Relaxed structures: Cd2Hg2SeTe3

Films of Cd2Hg2SeTe3 with (11-20) faces were cut to different thicknesses. Each has the bulk's composition, and bare surfaces. Indices refer to the conventional cell of the ordered crystal (P3m1). The in-plane lattice was held at the bulk's, and all atoms relaxed.

The (11-20) surface of Cd2Hg2SeTe3 (P3m1), 4.5 Å film, relaxed in PBEsol (Quantum ESPRESSO):
16
Lattice="14.8719 0 0 0 7.8574 0 0 0 15.2662" pbc="T T F"
Te 8.498 3.917 6.213
Te 4.747 6.449 6.17
Te 12.26 6.405 6.206
Se 1.089 4.167 6.468
Cd 11.029 4.177 7.301
Cd 7.274 6.176 7.256
Hg 14.782 6.373 7.328
Hg 3.525 4.242 7.373
Hg 3.525 0.313 7.894
Hg 14.782 2.445 7.939
Cd 11.029 0.249 7.965
Cd 7.274 2.247 8.01
Se 1.089 0.239 8.798
Te 4.747 2.52 9.096
Te 12.26 2.476 9.061
Te 8.498 7.845 9.053

The (11-20) surface of Cd2Hg2SeTe3 (P3m1), 6.8 Å film, relaxed in PBEsol (Quantum ESPRESSO):
24
Lattice="14.8719 0 0 0 7.8574 0 0 0 17.5324" pbc="T T F"
Te 8.397 3.76 6.273
Te 12.204 6.716 6.3
Te 4.62 6.76 6.256
Se 1.002 3.815 6.495
Cd 10.988 4.346 6.986
Hg 3.473 4.388 7.007
Cd 7.21 6.137 6.961
Hg 14.753 6.074 7.095
Te 8.47 0.009 8.766
Te 4.718 2.595 8.766
Te 12.254 2.595 8.766
Hg 0.294 2.652 8.766
Cd 7.581 2.753 8.766
Hg 3.768 7.692 8.766
Cd 11.333 7.739 8.766
Se 1.034 7.833 8.766
Hg 14.753 6.074 10.437
Cd 10.988 4.346 10.546
Hg 3.473 4.388 10.526
Cd 7.21 6.137 10.571
Se 1.002 3.815 11.038
Te 12.204 6.716 11.233
Te 8.397 3.76 11.259
Te 4.62 6.76 11.276

The (11-20) surface of Cd2Hg2SeTe3 (P3m1), 9.1 Å film, relaxed in PBEsol (Quantum ESPRESSO):
32
Lattice="14.8719 0 0 0 7.8574 0 0 0 19.7985" pbc="T T F"
Te 8.406 3.794 6.221
Te 12.199 6.642 6.24
Te 4.617 6.675 6.162
Se 0.958 3.919 6.574
Cd 7.167 6.108 7.038
Cd 10.965 4.334 7.091
Hg 3.432 4.397 7.131
Hg 14.708 6.167 7.251
Cd 7.514 2.67 8.608
Hg 3.731 7.793 8.552
Cd 11.263 7.769 8.608
Hg 0.215 2.631 8.734
Se 1.037 0.03 8.837
Te 12.219 2.572 8.841
Te 8.429 7.844 8.805
Te 4.678 2.612 8.854
Te 4.678 6.541 10.945
Te 8.429 3.915 10.993
Se 1.037 3.959 10.961
Te 12.219 6.5 10.957
Hg 0.215 6.559 11.065
Cd 11.263 3.84 11.191
Hg 3.731 3.864 11.246
Cd 7.514 6.599 11.19
Hg 14.708 2.239 12.547
Cd 10.965 0.405 12.708
Hg 3.432 0.468 12.668
Cd 7.167 2.179 12.761
Se 0.958 7.847 13.224
Te 4.617 2.746 13.637
Te 12.199 2.713 13.558
Te 8.406 7.723 13.577

The (11-20) surface of Cd2Hg2SeTe3 (P3m1), 11.3 Å film, relaxed in PBEsol (Quantum ESPRESSO):
40
Lattice="14.8719 0 0 0 7.8574 0 0 0 22.0647" pbc="T T F"
Te 8.381 3.778 6.229
Te 4.588 6.715 6.194
Te 12.183 6.681 6.277
Se 0.911 3.903 6.611
Cd 10.946 4.353 7.039
Cd 7.149 6.103 7
Hg 3.389 4.418 7.063
Hg 14.686 6.163 7.278
Cd 7.506 2.681 8.647
Hg 3.686 7.764 8.621
Te 4.671 2.59 8.724
Cd 11.261 7.761 8.681
Te 8.426 7.855 8.738
Te 12.212 2.568 8.756
Hg 0.198 2.659 8.821
Se 1.004 0.034 8.878
Se 1.056 3.914 11.032
Hg 3.769 3.908 11.032
Te 8.414 3.901 11.032
Cd 11.244 3.887 11.032
Hg 0.221 6.478 11.032
Te 12.232 6.528 11.032
Te 4.629 6.593 11.032
Cd 7.457 6.555 11.032
Se 1.004 0.034 13.187
Hg 0.198 2.659 13.244
Te 4.671 2.59 13.341
Te 12.212 2.568 13.309
Te 8.426 7.855 13.327
Cd 7.506 2.681 13.418
Hg 3.686 7.764 13.444
Cd 11.261 7.761 13.383
Hg 14.686 6.163 14.787
Hg 3.389 4.418 15.002
Cd 10.946 4.353 15.026
Cd 7.149 6.103 15.065
Se 0.911 3.903 15.453
Te 8.381 3.778 15.835
Te 12.183 6.681 15.787
Te 4.588 6.715 15.871
